Relaxed structures: Mo2SiGe3

Films of Mo2SiGe3 with (010) faces were cut to different thicknesses. Each has the bulk's composition, and bare surfaces. Indices refer to the conventional cell of the ordered crystal (Cm). On the tetragonal axes of the simpler crystal in which Si and Ge aren't told apart, (010) is of the type {100}. The in-plane lattice was held at the bulk's, and all atoms relaxed.

The (010) surface of Mo2SiGe3 (Cm), 4.9 Å film, relaxed in r2SCAN:
18
Lattice="6.5851 0 0 -3.2885 8.0967 0 0 0 16.27" pbc="T T F"
Ge 1.586 1.31 6.344
Ge 1.636 6.803 6.284
Ge 5 1.332 6.351
Si -1.632 6.816 6.588
Mo 1.619 4.007 6.964
Mo -1.611 4.052 6.97
Mo 0.006 0.004 8.135
Si -0.006 2.438 8.135
Ge 3.305 2.445 8.135
Ge 0.06 5.635 8.135
Ge 3.243 5.622 8.135
Mo -0.012 8.089 8.135
Mo 1.619 4.007 9.306
Mo -1.611 4.052 9.3
Si -1.632 6.816 9.682
Ge 1.586 1.31 9.926
Ge 5 1.332 9.919
Ge 1.636 6.803 9.986

The (010) surface of Mo2SiGe3 (Cm), 4.9 Å film, relaxed in PBEsol:
18
Lattice="6.5448 -0.0003 0 -3.2688 8.0943 0 0 0 16.27" pbc="T T F"
Ge 1.629 6.783 6.289
Ge 1.582 1.318 6.353
Ge 4.96 1.342 6.359
Si -1.623 6.805 6.586
Mo 1.609 4.003 6.964
Mo -1.602 4.057 6.971
Mo 0.003 0.004 8.135
Si -0.008 2.441 8.135
Ge 3.287 2.449 8.135
Ge 0.063 5.633 8.135
Ge 3.218 5.618 8.135
Mo -0.005 8.087 8.135
Mo 1.609 4.003 9.306
Mo -1.602 4.057 9.299
Si -1.623 6.805 9.684
Ge 1.582 1.318 9.917
Ge 4.96 1.342 9.911
Ge 1.629 6.783 9.981

The (010) surface of Mo2SiGe3 (Cm), 6.5 Å film, relaxed in r2SCAN:
24
Lattice="6.5851 0 0 -3.2885 8.0967 0 0 0 17.9049" pbc="T T F"
Ge 1.548 1.494 6.404
Ge 1.556 6.649 6.403
Ge 5.054 1.431 6.49
Mo -1.53 4.046 6.704
Mo 1.533 4.048 6.702
Si -1.596 6.619 6.668
Ge 3.301 2.698 8.049
Ge 3.281 5.393 8.094
Mo -3.234 8.08 8.097
Mo -0.029 8.093 8.094
Si 0.008 2.718 8.165
Ge 0.013 5.409 8.219
Ge 1.658 1.361 9.686
Si -1.636 6.766 9.74
Ge 4.925 1.344 9.811
Mo -1.59 4.032 9.808
Mo 1.616 4.044 9.811
Ge 1.657 6.747 9.855
Mo 3.177 -0.001 11.203
Si 0.048 2.57 11.237
Mo -3.175 8.094 11.201
Ge 3.41 5.479 11.415
Ge 3.2 2.601 11.502
Ge -0.096 5.542 11.501

The (010) surface of Mo2SiGe3 (Cm), 6.5 Å film, relaxed in PBEsol:
24
Lattice="6.5448 -0.0003 0 -3.2688 8.0943 0 0 0 17.9049" pbc="T T F"
Ge 1.551 1.482 6.422
Ge 1.561 6.636 6.421
Ge 5.013 1.446 6.481
Mo -1.544 4.049 6.713
Mo 1.548 4.043 6.717
Si -1.595 6.622 6.651
Ge 3.283 2.694 8.076
Ge 3.266 5.395 8.12
Mo -3.227 8.082 8.108
Mo -0.025 8.087 8.103
Si 0.003 2.716 8.169
Ge 0.01 5.407 8.218
Ge 1.644 1.36 9.687
Si -1.632 6.763 9.736
Ge 4.9 1.347 9.785
Mo -1.593 4.035 9.797
Mo 1.609 4.04 9.802
Ge 1.648 6.741 9.829
Mo 0.091 0.002 11.191
Mo -0.087 8.091 11.188
Si 0.04 2.575 11.254
Ge 3.378 5.493 11.424
Ge 3.196 2.589 11.484
Ge -0.083 5.529 11.483

The (010) surface of Mo2SiGe3 (Cm), 8.2 Å film, relaxed in r2SCAN:
30
Lattice="6.5851 0 0 -3.2885 8.0967 0 0 0 19.5399" pbc="T T F"
Ge 1.581 1.41 6.438
Ge 1.598 6.684 6.417
Ge 5.028 1.416 6.451
Si -1.619 6.694 6.638
Mo 1.601 4.021 6.714
Mo -1.598 4.061 6.699
Si 0 2.713 8.113
Ge 3.301 2.674 8.071
Ge -0.003 5.402 8.146
Ge 3.296 5.4 8.099
Mo -3.267 8.091 8.141
Mo -0.017 8.083 8.142
Ge 1.619 1.332 9.77
Ge 4.968 1.35 9.77
Mo 1.625 4.027 9.77
Mo -1.62 4.05 9.77
Si -1.644 6.799 9.77
Ge 1.659 6.787 9.77
Si 0 2.713 11.427
Ge -0.003 5.402 11.394
Ge 3.296 5.4 11.441
Mo -3.267 8.091 11.399
Mo -0.017 8.083 11.398
Ge 3.301 2.674 11.469
Mo 1.601 4.021 12.826
Mo -1.598 4.061 12.841
Si -1.619 6.694 12.902
Ge 1.581 1.41 13.102
Ge 5.028 1.416 13.089
Ge 1.598 6.684 13.123

The (010) surface of Mo2SiGe3 (Cm), 8.2 Å film, relaxed in PBEsol:
30
Lattice="6.5448 -0.0003 0 -3.2688 8.0943 0 0 0 19.5399" pbc="T T F"
Ge 1.594 6.674 6.432
Ge 1.576 1.415 6.452
Ge 4.989 1.421 6.462
Si -1.61 6.685 6.633
Mo 1.592 4.023 6.721
Mo -1.589 4.058 6.709
Si 0 2.71 8.129
Ge 3.28 2.675 8.088
Ge 3.276 5.398 8.113
Ge -0.003 5.403 8.159
Mo -3.248 8.088 8.151
Mo -0.017 8.081 8.154
Ge 1.612 1.335 9.77
Ge 4.935 1.349 9.77
Mo -1.614 4.048 9.77
Mo 1.617 4.026 9.77
Si -1.637 6.791 9.77
Ge 1.649 6.781 9.77
Si 0 2.71 11.411
Ge -0.003 5.403 11.381
Ge 3.276 5.398 11.427
Mo -3.248 8.088 11.389
Mo -0.017 8.081 11.386
Ge 3.28 2.675 11.452
Mo 1.592 4.023 12.818
Mo -1.589 4.058 12.831
Si -1.61 6.685 12.906
Ge 1.576 1.415 13.088
Ge 4.989 1.421 13.078
Ge 1.594 6.674 13.108

The (010) surface of Mo2SiGe3 (Cm), 9.8 Å film, relaxed in r2SCAN:
36
Lattice="6.5851 0 0 -3.2885 8.0967 0 0 0 21.1749" pbc="T T F"
Ge 1.57 1.438 6.424
Ge 1.574 6.65 6.406
Ge 5.047 1.444 6.457
Si -1.613 6.662 6.645
Mo 1.576 4.028 6.688
Mo -1.573 4.063 6.683
Ge 3.298 2.686 8.046
Si 0.006 2.73 8.13
Ge 3.291 5.388 8.089
Mo -3.267 8.082 8.114
Mo -0.013 8.088 8.112
Ge 0.001 5.394 8.172
Ge 1.618 1.338 9.728
Ge 4.971 1.342 9.75
Si -1.641 6.791 9.739
Mo -1.604 4.039 9.802
Mo 1.607 4.027 9.805
Ge 1.655 6.777 9.754
Si 0.003 2.743 11.436
Ge 3.299 2.729 11.421
Ge -0.027 5.386 11.447
Ge 3.327 5.39 11.425
Mo -3.248 8.087 11.373
Mo -0.037 8.075 11.37
Ge 1.646 1.345 13.003
Si -1.638 6.779 13.045
Ge 4.935 1.34 13.086
Mo -1.622 4.033 13.061
Mo 1.631 4.04 13.063
Ge 1.654 6.734 13.129
Mo 0.071 0.015 14.492
Si 0.031 2.614 14.53
Mo -0.068 8.076 14.487
Ge 3.403 5.492 14.718
Ge 3.218 2.601 14.768
Ge -0.074 5.487 14.751

The (010) surface of Mo2SiGe3 (Cm), 9.8 Å film, relaxed in PBEsol:
36
Lattice="6.5448 -0.0003 0 -3.2688 8.0943 0 0 0 21.1749" pbc="T T F"
Ge 1.567 1.441 6.443
Ge 1.579 6.646 6.425
Ge 4.999 1.445 6.467
Si -1.604 6.658 6.641
Mo 1.573 4.029 6.709
Mo -1.57 4.06 6.704
Si 0.004 2.723 8.148
Ge 3.277 2.684 8.076
Ge 3.273 5.389 8.114
Mo -3.248 8.08 8.128
Mo -0.014 8.086 8.129
Ge 0.001 5.398 8.186
Ge 1.61 1.34 9.734
Si -1.633 6.785 9.743
Ge 4.939 1.341 9.75
Mo -1.597 4.038 9.806
Mo 1.6 4.026 9.809
Ge 1.644 6.773 9.757
Si 0.001 2.738 11.432
Ge 3.279 2.725 11.418
Ge -0.025 5.387 11.441
Ge 3.304 5.388 11.424
Mo -3.232 8.085 11.369
Mo -0.034 8.073 11.366
Ge 1.635 1.35 12.989
Mo -1.614 4.033 13.046
Mo 1.62 4.039 13.046
Si -1.631 6.77 13.027
Ge 4.907 1.342 13.061
Ge 1.642 6.731 13.099
Mo 0.064 0.013 14.471
Si 0.03 2.61 14.534
Mo -0.062 8.076 14.466
Ge -0.067 5.488 14.732
Ge 3.365 5.493 14.708
Ge 3.213 2.599 14.75
